Relaxed structures: VB3

Films of VB3 with (001) faces were cut to different thicknesses. Each has the bulk's composition, and bare surfaces. The in-plane lattice was held at the bulk's, and all atoms relaxed.

VB3 (C2/m), relaxed in r2SCAN+rVV10:
{"group": "C2/m", "cell": {"a": 7.582, "b": 2.938, "c": 5.883, "beta": 110.37}, "sites": [["B", "4i", 0.0378, 0.5, 0.8769], ["B", "4i", 0.0552, 0, 0.7156], ["B", "4i", 0.1902, 0, 0.5258], ["V", "4i", 0.1916, 0, 0.1666]]}

The (001) surface of VB3 (C2/m), 5.5 Å film, relaxed in r2SCAN:
8
Lattice="2.9405 0 0 -1.4703 3.7934 0 0 0 17.1335" pbc="T T F"
B 1.47 0.716 6.563
B 0 1.389 6.57
V 1.47 2.948 6.714
B 0 2.932 8.226
B 1.47 2.942 8.907
V 0 2.926 10.42
B 0 0.692 10.564
B 1.47 1.365 10.57

The (001) surface of VB3 (C2/m), 5.5 Å film, relaxed in PBEsol:
8
Lattice="2.9291 0 0 -1.4646 3.7823 0 0 0 17.1335" pbc="T T F"
B 1.465 0.703 6.621
B 0 1.39 6.627
V 1.465 2.937 6.726
B 0 2.922 8.215
B 1.465 2.934 8.919
V 0 2.919 10.408
B 0 0.684 10.507
B 1.465 1.371 10.513

The (001) surface of VB3 (C2/m), 5.5 Å film, relaxed in r2SCAN+rVV10:
8
Lattice="2.9379 0 0 -1.4689 3.7909 0 0 0 17.1335" pbc="T T F"
B 1.469 0.711 6.569
B 0 1.386 6.574
V 1.469 2.943 6.715
B 0 2.931 8.225
B 1.469 2.939 8.908
V 0 2.926 10.419
B 0 0.693 10.559
B 1.469 1.368 10.564

The (001) surface of VB3 (C2/m), 11.0 Å film, relaxed in r2SCAN:
16
Lattice="2.9405 0 0 -1.4703 3.7934 0 0 0 22.6266" pbc="T T F"
B 1.47 0.453 6.641
V 1.47 2.709 6.741
B 0 1.05 7.247
B 0 2.456 8.399
B 1.47 3.454 8.702
B 0 1.072 9.765
V 0 3.189 10.395
B 1.47 1.542 10.634
B 1.47 2.618 11.993
V 0 0.972 12.231
B 0 3.089 12.862
B 1.47 0.706 13.925
B 0 1.704 14.228
B 0 3.11 15.379
V 1.47 1.451 15.885
B 1.47 3.707 15.985

The (001) surface of VB3 (C2/m), 11.0 Å film, relaxed in PBEsol:
16
Lattice="2.9291 0 0 -1.4646 3.7823 0 0 0 22.6266" pbc="T T F"
B 1.465 0.419 6.688
V 1.465 2.666 6.76
B 0 1.019 7.312
B 0 2.434 8.416
B 1.465 3.429 8.716
B 0 1.061 9.763
V 0 3.177 10.402
B 1.465 1.537 10.633
B 1.465 2.611 11.994
V 0 0.971 12.224
B 0 3.087 12.864
B 1.465 0.719 13.911
B 0 1.714 14.211
B 0 3.129 15.315
V 1.465 1.482 15.866
B 1.465 3.729 15.939

The (001) surface of VB3 (C2/m), 11.0 Å film, relaxed in r2SCAN+rVV10:
16
Lattice="2.9379 0 0 -1.4689 3.7909 0 0 0 22.6266" pbc="T T F"
B 1.469 0.452 6.648
V 1.469 2.707 6.741
B 0 1.046 7.268
B 0 2.455 8.403
B 1.469 3.452 8.705
B 0 1.072 9.762
V 0 3.186 10.396
B 1.469 1.541 10.634
B 1.469 2.617 11.993
V 0 0.971 12.23
B 0 3.086 12.865
B 1.469 0.706 13.922
B 0 1.702 14.224
B 0 3.111 15.358
V 1.469 1.451 15.885
B 1.469 3.706 15.978

The (001) surface of VB3 (C2/m), 16.5 Å film, relaxed in r2SCAN:
24
Lattice="2.9405 0 0 -1.4703 3.7934 0 0 0 28.1197" pbc="T T F"
B 1.47 0.477 6.637
V 1.47 2.738 6.718
B 0 1.072 7.253
B 0 2.485 8.382
B 1.47 3.482 8.686
B 0 1.096 9.742
V 0 3.209 10.377
B 1.47 1.563 10.618
B 1.47 2.639 11.978
V 0 0.99 12.217
B 0 3.1 12.865
B 1.47 0.718 13.919
B 0 1.729 14.201
B 0 3.14 15.254
V 1.47 1.457 15.903
B 1.47 3.601 16.142
B 0 0.884 17.502
V 0 3.031 17.743
B 1.47 1.351 18.378
B 1.47 2.759 19.434
B 0 3.755 19.738
B 1.47 1.375 20.866
V 1.47 3.503 21.402
B 0 1.97 21.483

The (001) surface of VB3 (C2/m), 16.5 Å film, relaxed in PBEsol:
24
Lattice="2.9291 0 0 -1.4646 3.7823 0 0 0 28.1197" pbc="T T F"
B 1.465 0.418 6.694
V 1.465 2.666 6.76
B 0 1.019 7.317
B 0 2.436 8.417
B 1.465 3.432 8.717
B 0 1.061 9.763
V 0 3.176 10.403
B 1.465 1.537 10.634
B 1.465 2.612 11.995
V 0 0.97 12.226
B 0 3.083 12.877
B 1.465 0.716 13.919
B 0 1.723 14.201
B 0 3.139 15.243
V 1.465 1.47 15.893
B 1.465 3.61 16.125
B 0 0.902 17.486
V 0 3.045 17.717
B 1.465 1.379 18.357
B 1.465 2.79 19.402
B 1.465 0.004 19.703
B 1.465 1.421 20.803
B 0 2.022 21.426
V 1.465 3.556 21.36

The (001) surface of VB3 (C2/m), 16.5 Å film, relaxed in r2SCAN+rVV10:
24
Lattice="2.9379 0 0 -1.4689 3.7909 0 0 0 28.1197" pbc="T T F"
B 1.469 0.47 6.645
V 1.469 2.729 6.725
B 0 1.064 7.27
B 0 2.478 8.39
B 1.469 3.473 8.693
B 0 1.091 9.746
V 0 3.204 10.383
B 1.469 1.558 10.622
B 1.469 2.634 11.981
V 0 0.986 12.219
B 0 3.096 12.869
B 1.469 0.718 13.919
B 0 1.728 14.201
B 0 3.14 15.25
V 1.469 1.459 15.901
B 1.469 3.602 16.138
B 0 0.887 17.497
V 0 3.032 17.737
B 1.469 1.354 18.374
B 1.469 2.763 19.427
B 0 3.758 19.73
B 1.469 1.381 20.85
V 1.469 3.507 21.395
B 0 1.975 21.475
